Relaxed structures: HfVO4

Films of HfVO4 with (100) faces were cut to different thicknesses. Each has the bulk's composition, and bare surfaces. Indices refer to the conventional cell of the ordered crystal (C2/m). The in-plane lattice was held at the bulk's, and all atoms relaxed.

The (100) surface of HfVO4 (C2/m), 6.0 Å film, spin-polarized, relaxed in HSE06:
12
Lattice="6.6407 0 0 0 3.8589 0 0 0 17.579" pbc="T T F"
O 3.9 0 6.604
O 0.745 0 6.799
V 2.449 0 7.465
Hf 5.69 0 7.69
O 2.285 1.929 7.936
O 5.412 1.929 8.296
O 3.132 0 9.283
O 6.259 0 9.643
Hf 2.855 1.929 9.889
V 6.095 1.929 10.114
O 1.159 1.929 10.78
O 4.644 1.929 10.975

The (100) surface of HfVO4 (C2/m), 6.0 Å film, spin-polarized, relaxed in PBEsol:
12
Lattice="6.641 0 0 0 3.8403 0 0 0 17.579" pbc="T T F"
O 3.872 0 6.589
O 0.711 0 6.8
V 2.417 0 7.476
Hf 5.647 0 7.686
O 2.262 1.92 7.954
O 5.362 1.92 8.304
O 3.183 0 9.275
O 6.283 0 9.625
Hf 2.897 1.92 9.893
V 6.128 1.92 10.103
O 1.193 1.92 10.779
O 4.673 1.92 10.99

The (100) surface of HfVO4 (C2/m), 6.0 Å film, spin-polarized, relaxed in r2SCAN:
12
Lattice="6.6555 0 0 0 3.8581 0 0 0 17.579" pbc="T T F"
O 3.876 0 6.59
O 0.704 0 6.797
V 2.421 0 7.467
Hf 5.663 0 7.692
O 2.256 1.929 7.95
O 5.376 1.929 8.303
O 3.187 0 9.276
O 6.308 0 9.629
Hf 2.901 1.929 9.887
V 6.143 1.929 10.112
O 1.204 1.929 10.782
O 4.687 1.929 10.989

The (100) surface of HfVO4 (C2/m), 12.1 Å film, spin-polarized, relaxed in HSE06:
24
Lattice="6.6407 0 0 0 3.8589 0 0 0 23.6191" pbc="T T F"
O 0.746 0 6.65
O 3.561 0 6.953
Hf 5.654 0 7.433
V 2.168 0 7.854
O 5.436 1.929 7.942
O 1.842 1.929 8.448
O 6.458 0 9.289
O 2.898 0 9.725
V 6.23 1.929 9.734
Hf 2.759 1.929 10.367
O 4.838 1.929 10.565
O 0.881 1.929 11.127
O 2.926 1.929 12.492
O 5.61 1.929 13.054
Hf 1.048 1.929 13.253
O 0.909 0 13.894
V 4.218 1.929 13.885
O 3.99 0 14.33
O 1.966 1.929 15.171
O 5.012 1.929 15.677
V 1.639 0 15.765
Hf 4.794 0 16.186
O 0.246 0 16.666
O 3.062 0 16.969

The (100) surface of HfVO4 (C2/m), 12.1 Å film, spin-polarized, relaxed in PBEsol:
24
Lattice="6.641 0 0 0 3.8403 0 0 0 23.6191" pbc="T T F"
O 0.63 0 6.662
O 3.459 0 6.987
Hf 5.535 0 7.471
V 2.029 0 7.878
O 5.332 1.92 7.977
O 1.733 1.92 8.477
O 6.453 0 9.285
O 2.874 0 9.723
V 6.247 1.92 9.742
Hf 2.764 1.92 10.369
O 4.829 1.92 10.583
O 0.877 1.92 11.143
O 2.931 1.92 12.476
O 5.619 1.92 13.036
Hf 1.044 1.92 13.25
O 0.933 0 13.896
V 4.201 1.92 13.877
O 3.995 0 14.334
O 2.075 1.92 15.142
O 5.117 1.92 15.642
V 1.779 0 15.741
Hf 4.914 0 16.148
O 0.349 0 16.632
O 3.177 0 16.957

The (100) surface of HfVO4 (C2/m), 12.1 Å film, spin-polarized, relaxed in r2SCAN:
24
Lattice="6.6555 0 0 0 3.8581 0 0 0 23.6191" pbc="T T F"
O 0.635 0 6.649
O 3.472 0 6.959
Hf 5.564 0 7.454
V 2.062 0 7.863
O 5.35 1.929 7.963
O 1.744 1.929 8.473
O 6.458 0 9.282
O 2.891 0 9.72
V 6.245 1.929 9.738
Hf 2.762 1.929 10.366
O 4.84 1.929 10.582
O 0.881 1.929 11.139
O 2.935 1.929 12.48
O 5.632 1.929 13.037
Hf 1.053 1.929 13.253
O 0.925 0 13.899
V 4.227 1.929 13.881
O 4.013 0 14.337
O 2.071 1.929 15.146
O 5.121 1.929 15.656
V 1.754 0 15.756
Hf 4.908 0 16.165
O 0.344 0 16.66
O 3.181 0 16.97

The (100) surface of HfVO4 (C2/m), 18.1 Å film, spin-polarized, relaxed in HSE06:
36
Lattice="6.6407 0 0 0 3.8589 0 0 0 29.6592" pbc="T T F"
O 0.701 0 6.655
O 3.493 0 6.99
Hf 5.603 0 7.418
V 2.105 0 7.897
O 5.384 1.929 7.928
O 1.776 1.929 8.498
O 6.431 0 9.262
V 6.219 1.929 9.698
O 2.875 0 9.762
Hf 2.771 1.929 10.422
O 4.855 1.929 10.583
O 0.841 1.929 11.109
O 2.893 1.929 12.506
Hf 0.94 1.929 13.153
O 5.472 1.929 13.331
O 0.929 0 13.727
V 4.019 1.929 14.103
O 3.732 0 14.602
O 1.979 1.929 15.057
V 1.692 0 15.556
O 4.782 1.929 15.932
O 0.239 0 16.328
Hf 4.771 0 16.506
O 2.818 0 17.153
O 4.87 0 18.551
O 0.856 0 19.076
Hf 2.94 0 19.237
O 2.836 1.929 19.897
V 6.133 0 19.961
O 5.921 1.929 20.397
O 3.935 0 21.161
O 0.327 0 21.731
V 3.607 1.929 21.762
Hf 0.108 1.929 22.241
O 2.218 1.929 22.67
O 5.01 1.929 23.004

The (100) surface of HfVO4 (C2/m), 18.1 Å film, spin-polarized, relaxed in PBEsol:
36
Lattice="6.641 0 0 0 3.8403 0 0 0 29.6592" pbc="T T F"
O 0.543 0 6.69
O 3.357 0 7.03
Hf 5.443 0 7.485
V 1.932 0 7.927
O 5.233 1.92 7.995
O 1.641 1.92 8.528
O 6.378 0 9.29
V 6.184 1.92 9.736
O 2.805 0 9.769
Hf 2.727 1.92 10.432
O 4.793 1.92 10.627
O 0.799 1.92 11.141
O 2.868 1.92 12.509
Hf 0.908 1.92 13.18
O 5.467 1.92 13.312
O 0.916 0 13.755
V 3.984 1.92 14.08
O 3.718 0 14.584
O 1.993 1.92 15.075
V 1.728 0 15.579
O 4.795 1.92 15.905
O 0.245 0 16.347
Hf 4.804 0 16.479
O 2.844 0 17.15
O 4.913 0 18.518
O 0.918 0 19.032
Hf 2.985 0 19.227
V 6.168 0 19.923
O 2.907 1.92 19.891
O 5.974 1.92 20.369
O 4.071 0 21.131
O 0.478 0 21.665
V 3.78 1.92 21.732
Hf 0.268 1.92 22.174
O 2.354 1.92 22.629
O 5.168 1.92 22.97

The (100) surface of HfVO4 (C2/m), 18.1 Å film, spin-polarized, relaxed in r2SCAN:
36
Lattice="6.6555 0 0 0 3.8581 0 0 0 29.6592" pbc="T T F"
O 0.562 0 6.665
O 3.386 0 6.987
Hf 5.486 0 7.455
V 1.982 0 7.899
O 5.266 1.929 7.97
O 1.669 1.929 8.513
O 6.393 0 9.275
V 6.191 1.929 9.721
O 2.841 0 9.754
Hf 2.74 1.929 10.418
O 4.818 1.929 10.623
O 0.813 1.929 11.123
O 2.877 1.929 12.501
Hf 0.924 1.929 13.166
O 5.48 1.929 13.306
O 0.914 0 13.739
V 4.013 1.929 14.086
O 3.733 0 14.594
O 1.991 1.929 15.066
V 1.711 0 15.573
O 4.81 1.929 15.92
O 0.243 0 16.353
Hf 4.8 0 16.493
O 2.847 0 17.158
O 4.911 0 18.536
O 0.906 0 19.036
Hf 2.984 0 19.241
V 6.188 0 19.938
O 2.883 1.929 19.905
O 5.987 1.929 20.384
O 4.055 0 21.147
O 0.458 0 21.689
V 3.742 1.929 21.76
Hf 0.238 1.929 22.204
O 2.338 1.929 22.673
O 5.162 1.929 22.994
